Relaxed structures from a DFT study of Co on Al's site in AlSb (F-43m)

They can include metastable forms and reference structures, such as a clean host or a free molecule. Learned potentials proposed many of the starting structures, and made any amorphous part.

A periodic cell (Al26CoSb27), relaxed in r2SCAN+rVV10:
54
Lattice="9.2372 0 -9.2372 0 9.2372 -9.2372 9.2372 9.2372 0" pbc="T T T"
Sb 17.087 17.114 -17.097
Sb 10.778 10.571 -16.925
Sb 13.866 13.88 -16.941
Al 9.24 6.239 -15.43
Al 9.284 12.257 -15.397
Al 15.408 12.344 -15.405
Sb 13.856 10.836 -13.855
Sb 16.946 13.878 -13.861
Sb 13.859 16.953 -13.852
Sb 10.799 7.686 -13.824
Sb 7.711 10.775 -13.833
Sb 10.773 13.882 -13.842
Al 6.159 6.166 -12.313
Al 9.249 9.227 -12.299
Al 6.17 12.329 -12.303
Al 12.307 12.344 -12.301
Sb 10.757 4.533 -10.757
Sb 7.712 7.683 -10.762
Sb 13.818 7.68 -10.801
Sb 16.931 10.541 -10.787
Sb 4.64 10.773 -10.763
Sb 10.771 10.793 -10.77
Sb 7.698 13.89 -10.778
Sb 13.852 13.876 -10.763
Sb 10.615 17.112 -10.623
Al 15.411 12.244 -9.267
Co 9.24 0.2 -9.235
Al 9.238 6.112 -9.236
Al 3.042 6.237 -9.227
Al 15.429 6.235 -9.241
Al 6.175 9.226 -9.225
Al 12.299 9.224 -9.248
Al 3.072 12.254 -9.195
Al 9.234 12.344 -9.239
Sb 7.719 4.534 -7.714
Sb 4.651 7.685 -7.674
Sb 10.764 7.68 -7.708
Sb 7.703 10.793 -7.703
Sb 13.833 10.768 -7.707
Sb 10.772 13.885 -7.697
Al 6.196 0.038 -6.188
Al 6.178 6.091 -6.181
Al 12.321 6.167 -6.155
Al 9.224 9.224 -6.174
Al 12.304 12.327 -6.17
Al 3.145 9.221 -6.092
Sb 7.672 7.68 -4.654
Sb 4.617 4.595 -4.619
Sb 10.767 10.768 -4.641
Al 6.083 9.208 -3.153
Al 3.054 6.091 -3.059
Al 9.202 12.246 -3.068
Al 3.047 0.038 -3.042
Al 9.239 6.236 -3.048

A periodic cell (Al26CoSb27, atomic moments summing to 1.9 μB), relaxed in r2SCAN+rVV10:
54
Lattice="9.2372 0 -9.2372 0 9.2372 -9.2372 9.2372 9.2372 0" pbc="T T T"
Al 12.284 12.305 -18.449
Sb 10.684 10.684 -17.026
Sb 17.003 16.95 -16.997
Sb 13.843 13.858 -16.932
Al 9.239 6.164 -15.395
Al 12.287 9.281 -15.423
Al 9.266 12.305 -15.426
Al 15.384 12.326 -15.388
Sb 10.788 7.702 -13.863
Sb 7.715 10.781 -13.86
Sb 13.851 10.772 -13.859
Sb 10.782 13.858 -13.869
Sb 13.853 16.951 -13.857
Sb 16.924 13.859 -13.844
Al 6.16 6.182 -12.312
Al 12.323 6.168 -12.318
Al 9.248 9.237 -12.319
Al 15.419 9.283 -12.294
Al 6.158 12.309 -12.316
Al 12.324 12.328 -12.325
Al 18.449 12.312 -12.288
Al 9.238 15.398 -12.312
Sb 10.783 4.614 -10.782
Sb 7.708 7.708 -10.767
Sb 13.867 7.703 -10.785
Sb 4.612 10.779 -10.759
Sb 10.784 10.785 -10.782
Sb 7.694 13.84 -10.778
Sb 13.868 13.86 -10.783
Sb 17.02 10.692 -10.693
Sb 10.71 16.949 -10.711
Al 6.188 3.074 -9.257
Al 3.076 6.166 -9.231
Al 9.239 6.151 -9.236
Al 6.155 9.237 -9.227
Al 12.321 9.236 -9.247
Al 9.24 12.315 -9.233
Co 9.23 18.426 -9.243
Sb 7.695 4.615 -7.689
Sb 4.612 7.703 -7.686
Sb 10.768 7.71 -7.705
Sb 7.691 10.784 -7.689
Sb 13.863 10.779 -7.712
Sb 10.785 13.842 -7.687
Al 6.192 0.025 -6.187
Al 6.156 6.168 -6.152
Al 12.312 6.177 -6.163
Al 9.227 9.237 -6.152
Al 3.088 3.075 -6.149
Sb 4.625 4.612 -4.612
Sb 7.69 7.702 -4.607
Sb 10.762 10.782 -4.611
Al 3.046 0.025 -3.045
Al 6.164 6.165 0

A periodic cell (Al26CoSb27, atomic moments summing to 3 μB), relaxed in r2SCAN+rVV10:
54
Lattice="9.2372 0 -9.2372 0 9.2372 -9.2372 9.2372 9.2372 0" pbc="T T T"
Al 12.283 12.295 -18.451
Al 15.411 15.418 -18.441
Sb 10.696 10.701 -17.015
Sb 16.979 16.985 -16.98
Sb 13.848 13.838 -16.944
Al 12.284 9.287 -15.427
Al 9.262 12.295 -15.427
Al 15.387 12.324 -15.388
Al 12.321 15.387 -15.39
Al 18.444 15.418 -15.412
Al 15.408 18.445 -15.407
Sb 10.775 7.697 -13.873
Sb 7.688 10.78 -13.869
Sb 13.853 10.759 -13.858
Sb 10.768 13.839 -13.863
Sb 16.944 13.84 -13.851
Sb 13.857 16.921 -13.851
Al 12.316 6.186 -12.314
Al 9.231 9.248 -12.33
Al 15.422 9.287 -12.289
Al 12.323 12.324 -12.324
Al 18.455 12.3 -12.285
Al 9.271 15.419 -12.299
Al 15.394 15.383 -12.318
Al 12.303 18.447 -12.301
Sb 10.787 4.619 -10.781
Sb 7.689 7.693 -10.78
Sb 13.873 7.698 -10.774
Sb 4.606 10.781 -10.787
Sb 10.78 10.765 -10.778
Sb 13.861 13.839 -10.767
Sb 7.7 13.867 -10.775
Sb 17.003 10.714 -10.707
Sb 10.734 16.982 -10.73
Al 6.189 3.062 -9.253
Al 12.302 15.417 -9.264
Al 9.237 6.162 -9.237
Al 12.332 9.25 -9.229
Al 6.143 9.252 -9.24
Al 9.24 12.33 -9.235
Co 9.229 18.439 -9.246
Sb 7.695 4.617 -7.687
Sb 4.603 7.697 -7.696
Sb 10.783 7.691 -7.692
Sb 7.697 10.767 -7.692
Sb 13.869 10.78 -7.684
Sb 10.78 13.866 -7.692
Al 3.08 3.093 -6.154
Al 6.163 6.185 -6.157
Al 9.245 9.249 -6.142
Sb 4.621 4.632 -4.615
Sb 7.701 7.699 -4.6
Sb 10.787 10.78 -4.603
Al 6.163 3.095 -3.076

A periodic cell (Al26CoSb27, charge +2), relaxed in r2SCAN+rVV10:
54
Lattice="9.2372 0 -9.2372 0 9.2372 -9.2372 9.2372 9.2372 0" pbc="T T T"
Sb 10.6 10.629 -17.103
Sb 16.984 17.028 -16.987
Sb 13.835 13.823 -16.942
Al 12.278 9.236 -15.427
Sb 10.766 7.707 -13.853
Sb 13.842 10.782 -13.867
Sb 10.771 13.822 -13.876
Sb 16.918 13.826 -13.856
Sb 13.845 16.876 -13.864
Sb 7.688 10.769 -13.835
Al 6.168 6.145 -12.306
Al 9.226 9.227 -12.303
Al 12.299 12.3 -12.316
Sb 10.769 4.63 -10.788
Sb 7.691 7.685 -10.777
Sb 13.845 7.71 -10.784
Sb 4.633 10.764 -10.784
Sb 10.762 10.767 -10.781
Sb 13.855 13.829 -10.79
Sb 7.708 13.857 -10.769
Sb 10.713 17.028 -10.737
Sb 17.081 10.65 -10.64
Co 9.217 18.354 -9.257
Al 6.17 3.061 -9.196
Al 3.075 6.168 -9.214
Al 9.23 6.16 -9.243
Al 6.165 9.227 -9.243
Al 12.295 9.232 -9.245
Al 9.232 12.303 -9.242
Sb 7.686 4.63 -7.702
Sb 4.611 7.708 -7.706
Sb 10.766 7.69 -7.712
Sb 7.692 10.768 -7.712
Sb 13.831 10.765 -7.704
Sb 10.757 13.856 -7.714
Al 3.072 3.102 -6.17
Al 9.181 3.054 -6.186
Al 12.288 6.14 -6.186
Al 0.021 6.165 -6.152
Al 6.134 6.167 -6.152
Al 9.229 9.23 -6.185
Al 6.156 12.299 -6.176
Al 6.128 0.043 -6.134
Sb 10.771 10.766 -4.651
Sb 4.608 4.615 -4.627
Sb 7.69 7.708 -4.636
Al 3.097 0.043 -3.112
Al 0.041 3.062 -3.074
Al 6.152 3.108 -3.078
Al 3.087 6.167 -3.096
Al 9.204 6.165 -3.099
Al 6.173 9.239 -3.068
Al 3.044 3.052 -0.056
Al 6.146 6.168 -0.034

A periodic cell (Al26CoSb27, charge +2, atomic moments summing to 1.8 μB), relaxed in r2SCAN+rVV10:
54
Lattice="9.2372 0 -9.2372 0 9.2372 -9.2372 9.2372 9.2372 0" pbc="T T T"
Sb 10.713 10.636 -16.995
Sb 16.983 17.021 -16.993
Sb 13.861 13.84 -16.936
Al 9.253 6.205 -15.396
Al 12.326 9.269 -15.384
Al 9.248 12.288 -15.409
Al 12.314 15.389 -15.397
Sb 13.858 10.797 -13.853
Sb 10.775 13.84 -13.85
Sb 16.941 13.842 -13.856
Sb 13.857 16.906 -13.854
Sb 10.787 7.705 -13.842
Sb 7.695 10.779 -13.839
Al 6.164 6.153 -12.309
Al 12.306 6.157 -12.309
Al 9.231 9.248 -12.307
Al 15.379 9.251 -12.333
Al 12.306 12.326 -12.303
Sb 10.772 4.59 -10.766
Sb 7.699 7.679 -10.774
Sb 13.838 7.694 -10.786
Sb 4.636 10.778 -10.777
Sb 10.766 10.768 -10.766
Sb 13.854 13.841 -10.769
Sb 7.7 13.874 -10.775
Sb 16.985 10.632 -10.728
Sb 10.716 17.022 -10.73
Al 6.176 3.048 -9.222
Al 3.075 6.207 -9.216
Al 9.238 6.158 -9.236
Al 15.396 6.2 -9.247
Al 6.168 9.248 -9.241
Al 12.307 9.245 -9.234
Al 3.063 12.288 -9.229
Al 9.235 12.344 -9.238
Co 9.233 18.461 -9.241
Sb 7.709 4.59 -7.701
Sb 4.632 7.705 -7.685
Sb 10.778 7.676 -7.697
Sb 7.709 10.767 -7.706
Sb 13.837 10.769 -7.69
Sb 10.771 13.873 -7.701
Al 3.078 3.113 -6.159
Al 6.165 6.156 -6.168
Al 9.242 9.245 -6.166
Al 6.172 12.327 -6.167
Al 6.153 0.033 -6.144
Sb 4.617 4.628 -4.62
Sb 7.688 7.694 -4.636
Sb 10.784 10.772 -4.636
Al 3.092 0.034 -3.084
Al 6.16 3.116 -3.076
Al 9.229 6.199 -3.08
Al 9.247 12.286 -3.062

A periodic cell (Al26CoSb27, charge -2, atomic moments summing to 1.8 μB), relaxed in r2SCAN+rVV10:
54
Lattice="9.2372 0 -9.2372 0 9.2372 -9.2372 9.2372 9.2372 0" pbc="T T T"
Al 12.298 12.281 -18.426
Al 15.439 15.438 -18.417
Sb 10.742 10.71 -16.966
Sb 17.038 17.046 -17.048
Sb 13.858 13.86 -16.945
Al 12.3 9.263 -15.41
Al 9.284 12.281 -15.412
Al 15.381 12.324 -15.381
Al 12.325 15.38 -15.386
Al 18.412 15.439 -15.444
Al 15.434 18.421 -15.437
Sb 10.771 7.688 -13.87
Sb 7.691 10.776 -13.868
Sb 13.854 10.758 -13.856
Sb 10.766 13.861 -13.853
Sb 16.945 13.859 -13.857
Sb 13.857 16.943 -13.855
Al 12.302 6.159 -12.303
Al 9.238 9.236 -12.325
Al 15.415 9.273 -12.297
Al 6.165 12.316 -12.309
Al 12.329 12.324 -12.329
Al 18.422 12.27 -12.293
Al 9.296 15.438 -12.272
Al 15.387 15.381 -12.325
Al 12.276 18.421 -12.277
Sb 10.774 4.585 -10.778
Sb 7.699 7.686 -10.775
Sb 13.869 7.691 -10.776
Sb 4.606 10.776 -10.783
Sb 10.779 10.786 -10.777
Sb 7.695 13.878 -10.78
Sb 13.855 13.859 -10.766
Sb 16.99 10.682 -10.722
Sb 10.666 17.044 -10.672
Al 15.42 12.271 -9.29
Al 12.269 15.438 -9.296
Co 9.257 0.098 -9.22
Al 9.238 6.129 -9.236
Al 6.148 9.235 -9.236
Al 12.327 9.234 -9.238
Al 9.235 12.336 -9.235
Sb 7.696 4.585 -7.7
Sb 4.605 7.688 -7.701
Sb 10.776 7.687 -7.697
Sb 7.694 10.784 -7.692
Sb 13.867 10.778 -7.691
Sb 10.779 13.877 -7.694
Al 6.17 6.157 -6.17
Al 12.313 12.319 -6.161
Al 9.236 9.234 -6.145
Sb 4.62 4.629 -4.614
Sb 7.697 7.69 -4.604
Sb 10.784 10.778 -4.607

A periodic cell (Al26CoSb27, charge -4), relaxed in r2SCAN+rVV10:
54
Lattice="9.2372 0 -9.2372 0 9.2372 -9.2372 9.2372 9.2372 0" pbc="T T T"
Al 12.234 12.216 -18.39
Al 15.447 15.448 -18.366
Sb 10.569 10.571 -17.141
Sb 17.051 17.108 -17.073
Sb 13.825 13.827 -16.972
Al 12.222 9.337 -15.491
Al 9.32 12.212 -15.476
Al 18.354 15.454 -15.469
Al 15.35 12.319 -15.371
Al 12.303 15.333 -15.404
Al 15.413 18.374 -15.426
Sb 10.762 7.693 -13.914
Sb 13.839 10.721 -13.874
Sb 7.673 10.776 -13.889
Sb 10.737 13.826 -13.886
Sb 16.944 13.844 -13.853
Sb 13.844 16.876 -13.862
Al 9.236 9.232 -12.35
Al 12.34 12.319 -12.364
Al 12.296 6.189 -12.303
Al 15.46 9.34 -12.251
Al 18.372 12.234 -12.266
Al 6.174 12.327 -12.297
Al 15.392 15.35 -12.322
Al 9.344 15.448 -12.262
Al 12.277 18.374 -12.295
Sb 10.778 4.57 -10.794
Sb 7.695 7.687 -10.781
Sb 13.902 7.697 -10.774
Sb 4.582 10.776 -10.799
Sb 10.779 10.788 -10.789
Sb 13.858 13.845 -10.769
Sb 7.695 13.921 -10.777
Sb 10.629 17.109 -10.657
Sb 17.098 10.601 -10.612
Al 12.242 15.456 -9.359
Al 15.446 12.239 -9.339
Co 9.206 18.416 -9.261
Al 9.233 6.107 -9.242
Al 6.126 9.232 -9.239
Al 12.341 9.234 -9.243
Al 9.235 12.355 -9.24
Sb 7.681 4.571 -7.695
Sb 4.562 7.694 -7.712
Sb 10.772 7.687 -7.702
Sb 7.687 10.788 -7.695
Sb 13.881 10.784 -7.687
Sb 10.774 13.923 -7.703
Al 6.172 6.19 -6.177
Al 12.297 12.331 -6.179
Al 9.231 9.233 -6.133
Sb 4.618 4.638 -4.619
Sb 7.701 7.698 -4.57
Sb 10.788 10.783 -4.594

A periodic cell (Al26CoSb27, charge -3, atomic moments summing to 1.6 μB), relaxed in r2SCAN+rVV10:
54
Lattice="9.2372 0 -9.2372 0 9.2372 -9.2372 9.2372 9.2372 0" pbc="T T T"
Al 12.276 12.275 -18.425
Al 15.438 15.423 -18.413
Sb 17.034 17.034 -17.054
Sb 10.734 10.704 -16.975
Sb 13.849 13.849 -16.952
Al 18.395 15.419 -15.456
Al 15.43 18.407 -15.45
Al 12.286 9.252 -15.424
Al 9.285 12.275 -15.433
Al 15.367 12.299 -15.386
Al 12.311 15.366 -15.4
Sb 10.761 7.678 -13.89
Sb 13.846 10.742 -13.865
Sb 7.685 10.774 -13.882
Sb 16.931 13.847 -13.866
Sb 10.758 13.85 -13.862
Sb 13.844 16.937 -13.867
Al 12.297 6.154 -12.315
Al 9.233 9.22 -12.343
Al 15.411 9.261 -12.3
Al 6.162 12.308 -12.312
Al 12.323 12.299 -12.346
Al 18.404 12.27 -12.29
Al 9.299 15.424 -12.271
Al 15.377 15.366 -12.333
Al 12.262 18.407 -12.28
Sb 10.767 4.592 -10.786
Sb 7.683 7.694 -10.789
Sb 13.871 7.681 -10.781
Sb 4.592 10.774 -10.787
Sb 10.772 10.776 -10.794
Sb 13.844 13.846 -10.779
Sb 7.693 13.878 -10.78
Sb 16.976 10.685 -10.737
Sb 10.66 17.034 -10.674
Al 12.323 9.222 -9.253
Al 15.422 12.269 -9.307
Al 12.256 15.418 -9.313
Co 9.242 0.104 -9.232
Al 9.225 6.131 -9.248
Al 6.131 9.221 -9.24
Al 9.228 12.311 -9.245
Sb 7.686 4.591 -7.706
Sb 4.586 7.678 -7.711
Sb 10.766 7.694 -7.708
Sb 7.681 10.776 -7.701
Sb 13.864 10.775 -7.706
Sb 10.764 13.874 -7.708
Al 6.161 6.155 -6.174
Al 12.298 12.306 -6.175
Al 9.221 9.223 -6.149
Sb 4.61 4.619 -4.627
Sb 7.694 7.682 -4.6
Sb 10.769 10.775 -4.609

A periodic cell (Al26CoSb27, charge -1, atomic moments summing to 2.4 μB), relaxed in r2SCAN+rVV10:
54
Lattice="9.2372 0 -9.2372 0 9.2372 -9.2372 9.2372 9.2372 0" pbc="T T T"
Al 12.287 12.287 -18.447
Al 15.408 15.414 -18.445
Sb 10.694 10.701 -17.018
Sb 16.977 16.987 -16.976
Sb 13.845 13.851 -16.94
Al 12.285 9.276 -15.427
Al 9.266 12.287 -15.425
Al 15.385 12.322 -15.385
Al 12.318 15.393 -15.393
Al 18.448 15.415 -15.407
Al 15.41 18.471 -15.41
Sb 10.78 7.702 -13.866
Sb 7.702 10.786 -13.857
Sb 13.852 10.765 -13.859
Sb 10.77 13.851 -13.866
Sb 13.857 16.942 -13.854
Sb 16.94 13.853 -13.847
Al 6.158 6.157 -12.315
Al 12.318 6.167 -12.314
Al 3.067 9.233 -12.3
Al 9.242 9.237 -12.321
Al 15.421 9.277 -12.29
Al 6.169 12.322 -12.306
Al 12.325 12.322 -12.326
Al 18.449 12.291 -12.288
Al 9.268 15.415 -12.303
Sb 10.784 4.609 -10.783
Sb 7.705 7.697 -10.77
Sb 13.867 7.703 -10.777
Sb 4.619 10.787 -10.773
Sb 10.78 10.786 -10.777
Sb 7.701 13.875 -10.774
Sb 13.864 13.852 -10.771
Sb 17.009 10.709 -10.701
Sb 10.737 16.987 -10.733
Al 15.423 12.292 -9.259
Al 12.306 15.416 -9.26
Al 9.237 6.136 -9.236
Al 6.155 9.237 -9.233
Al 12.32 9.235 -9.238
Al 9.238 12.327 -9.236
Co 9.231 18.424 -9.243
Sb 7.691 4.611 -7.689
Sb 4.612 7.703 -7.692
Sb 10.769 7.694 -7.702
Sb 7.696 10.786 -7.694
Sb 13.856 10.787 -7.7
Sb 10.777 13.873 -7.698
Al 3.075 3.088 -6.16
Al 6.159 6.165 -6.153
Al 9.235 9.237 -6.151
Sb 4.621 4.618 -4.611
Sb 7.696 7.702 -4.606
Sb 10.775 10.787 -4.614

A periodic cell (Al26CoSb27, charge +1, atomic moments summing to 1.3 μB), relaxed in r2SCAN+rVV10:
54
Lattice="9.2372 0 -9.2372 0 9.2372 -9.2372 9.2372 9.2372 0" pbc="T T T"
Sb 10.69 10.617 -17.018
Sb 16.969 17.014 -17
Sb 13.846 13.842 -16.944
Al 9.245 6.196 -15.399
Al 12.314 9.257 -15.397
Al 9.242 12.271 -15.418
Sb 13.847 10.796 -13.864
Sb 10.767 13.842 -13.864
Sb 16.928 13.839 -13.864
Sb 13.847 16.898 -13.864
Sb 10.784 7.705 -13.847
Sb 7.693 10.773 -13.842
Al 9.23 9.227 -12.309
Al 15.369 9.239 -12.342
Al 12.298 12.314 -12.317
Al 15.398 15.382 -12.312
Sb 10.765 4.58 -10.774
Sb 7.697 7.678 -10.777
Sb 13.829 7.696 -10.797
Sb 4.63 10.768 -10.78
Sb 10.758 10.777 -10.778
Sb 13.848 13.839 -10.782
Sb 7.692 13.874 -10.782
Sb 16.987 10.611 -10.726
Sb 10.708 17.014 -10.743
Al 15.383 6.188 -9.259
Al 12.293 9.229 -9.251
Co 9.223 18.428 -9.25
Al 9.231 6.136 -9.243
Al 3.071 6.198 -9.223
Al 6.165 9.226 -9.243
Al 3.055 12.27 -9.236
Al 9.226 12.328 -9.247
Al 15.408 12.275 -9.234
Sb 7.701 4.582 -7.706
Sb 4.627 7.705 -7.69
Sb 10.762 7.684 -7.711
Sb 7.695 10.777 -7.715
Sb 13.828 10.768 -7.708
Sb 10.761 13.874 -7.711
Al 6.142 0.038 -6.151
Al 6.154 6.139 -6.17
Al 12.298 6.145 -6.177
Al 9.223 9.228 -6.18
Al 6.157 12.313 -6.176
Al 12.3 12.336 -6.173
Sb 4.605 4.61 -4.629
Sb 7.676 7.695 -4.643
Sb 10.765 10.769 -4.647
Al 3.083 0.037 -3.097
Al 6.154 3.1 -3.08
Al 3.065 6.139 -3.082
Al 9.218 6.186 -3.094
Al 9.234 12.274 -3.067

A periodic cell (Al26CoSb27, charge +1, atomic moments summing to 2.4 μB), relaxed in r2SCAN+rVV10:
54
Lattice="9.2372 0 -9.2372 0 9.2372 -9.2372 9.2372 9.2372 0" pbc="T T T"
Al 15.407 15.408 -18.469
Sb 10.692 10.689 -17.014
Sb 17.005 16.954 -17
Sb 13.847 13.849 -16.934
Al 9.237 6.17 -15.402
Al 12.289 9.288 -15.42
Al 15.388 12.333 -15.389
Sb 10.786 7.694 -13.865
Sb 7.711 10.777 -13.864
Sb 13.851 10.768 -13.859
Sb 10.78 13.849 -13.864
Sb 13.855 16.948 -13.854
Sb 16.928 13.854 -13.848
Al 9.211 3.081 -12.291
Al 6.154 6.178 -12.317
Al 12.321 6.175 -12.316
Al 9.241 9.245 -12.322
Al 15.415 9.289 -12.297
Al 12.323 12.333 -12.321
Al 9.243 15.407 -12.307
Sb 10.781 4.611 -10.781
Sb 7.7 7.692 -10.771
Sb 13.87 7.694 -10.782
Sb 4.609 10.778 -10.763
Sb 10.784 10.767 -10.781
Sb 7.694 13.838 -10.782
Sb 13.864 13.852 -10.777
Sb 17.007 10.699 -10.708
Sb 10.709 16.955 -10.708
Al 6.187 3.078 -9.259
Al 12.284 3.075 -9.21
Al 3.07 6.172 -9.235
Al 9.238 6.159 -9.236
Al 6.151 9.246 -9.232
Al 12.325 9.245 -9.238
Al 9.239 12.323 -9.235
Co 9.228 18.451 -9.246
Sb 7.694 4.611 -7.691
Sb 4.608 7.695 -7.687
Sb 10.776 7.689 -7.699
Sb 7.693 10.768 -7.689
Sb 13.869 10.774 -7.707
Sb 10.785 13.837 -7.689
Al 6.193 0.016 -6.187
Al 3.085 3.076 -6.152
Al 9.265 3.077 -6.187
Al 6.158 6.175 -6.152
Al 12.321 6.175 -6.154
Al 9.236 9.245 -6.149
Sb 4.62 4.607 -4.616
Sb 7.693 7.695 -4.604
Sb 10.765 10.776 -4.605
Al 6.156 3.08 -3.08
Al 3.048 0.018 -3.045

A periodic cell (Al63CoSb64, atomic moments summing to 1.9 μB), relaxed in r2SCAN+rVV10:
128
Lattice="-12.3163 0 12.3163 0 12.3163 12.3163 -12.3163 12.3163 0" pbc="T T T"
Al -3.035 0.003 3.034
Al -6.167 9.245 3.085
Sb -4.613 4.605 4.614
Sb -7.693 7.686 4.623
Sb -10.768 10.776 4.604
Sb -13.84 13.854 4.602
Al -12.303 12.314 6.144
Al -6.159 0.002 6.159
Al -6.157 6.143 6.159
Al -15.387 9.249 6.159
Al -9.232 9.244 6.15
Al -3.084 9.243 6.169
Al -15.388 15.385 6.151
Sb -7.703 4.606 7.703
Sb -10.767 7.694 7.689
Sb -4.62 7.682 7.697
Sb -13.841 10.784 7.694
Sb -7.688 10.779 7.69
Sb -16.934 13.848 7.701
Sb -10.766 13.855 7.689
Sb -13.852 16.925 7.691
Al -15.401 6.174 9.234
Al -9.239 6.155 9.241
Al -18.479 9.248 9.25
Al -12.313 9.229 9.233
Al -6.147 9.243 9.232
Al -15.393 12.307 9.24
Al -9.232 12.314 9.232
Al -18.484 15.386 9.246
Al -12.312 15.386 9.235
Al -15.395 18.463 9.237
Al -9.242 18.485 9.241
Al -9.284 0.003 9.281
Al -0.001 9.25 9.253
Sb -10.78 4.604 10.775
Sb -13.852 7.696 10.782
Sb -7.687 7.696 10.768
Sb -16.939 10.783 10.792
Sb -10.771 10.769 10.772
Sb -4.604 10.779 10.765
Sb -13.855 13.848 10.78
Sb -20.032 13.853 10.793
Sb -7.687 13.855 10.766
Sb -16.942 16.926 10.78
Sb -10.772 16.927 10.776
Sb -13.858 20.002 10.773
Al -12.317 6.146 12.316
Al -18.469 6.156 12.314
Al -6.164 6.154 12.32
Al -15.399 9.231 12.321
Al -9.233 9.23 12.313
Al -3.059 9.252 12.313
Al -18.489 12.314 12.329
Al -12.315 12.305 12.318
Al -6.144 12.315 12.304
Al -21.589 15.378 12.342
Al -15.399 15.388 12.322
Al -9.232 15.386 12.314
Al -12.315 18.471 12.318
Al -9.26 21.57 12.318
Co -12.317 24.613 12.317
Sb -7.694 10.783 13.841
Sb -23.167 13.776 13.784
Sb -4.6 13.855 13.839
Sb -16.933 20.023 13.848
Sb -13.781 23.114 13.781
Sb -13.856 4.604 13.855
Sb -16.942 7.695 13.868
Sb -10.783 7.695 13.85
Sb -20.029 10.777 13.866
Sb -13.862 10.771 13.864
Sb -10.777 13.849 13.859
Sb -16.944 13.855 13.866
Sb -20.032 16.931 13.858
Sb -13.858 16.929 13.861
Sb -7.691 16.927 13.854
Sb -10.773 20.004 13.861
Al -15.39 6.156 15.395
Al -9.234 6.173 15.398
Al -12.319 9.231 15.4
Al -6.156 9.249 15.384
Al -21.582 12.348 15.368
Al -15.401 12.316 15.403
Al -9.238 12.307 15.395
Al -24.605 15.379 15.363
Al -18.485 15.401 15.399
Al -12.321 15.388 15.402
Al -6.149 15.385 15.388
Al -15.394 18.485 15.393
Al -9.235 18.465 15.398
Al -12.319 21.567 15.378
Sb -13.862 7.697 16.947
Sb -16.942 10.778 16.945
Sb -10.791 10.783 16.939
Sb -7.699 13.85 16.934
Sb -20.025 13.853 16.925
Sb -13.866 13.855 16.947
Sb -23.089 16.93 16.918
Sb -16.94 16.946 16.931
Sb -10.78 16.928 16.943
Sb -20.009 20.034 16.938
Sb -13.853 20.023 16.934
Sb -16.917 23.098 16.917
Al -9.246 9.249 18.475
Al -18.475 12.335 18.473
Al -12.329 12.314 18.489
Al -21.547 15.403 18.468
Al -15.403 15.407 18.479
Al -9.247 15.385 18.483
Al -24.627 18.469 18.469
Al -18.476 18.486 18.474
Al -12.323 18.472 18.48
Sb -13.867 10.778 20.028
Sb -16.929 13.86 20.02
Sb -10.795 13.855 20.032
Sb -20.016 16.949 20.014
Sb -13.862 16.933 20.029
Sb -23.099 20.022 20.013
Sb -16.943 20.034 20.01
Sb -20.033 23.098 20.033
Al -18.469 15.406 21.548
Al -15.371 12.353 21.577
Al -12.35 15.378 21.586
Sb -16.918 16.932 23.091
Sb -20.02 20.022 23.102
Sb -13.782 13.772 23.164
Sb -23.172 23.115 23.165
Al -15.359 15.376 24.602
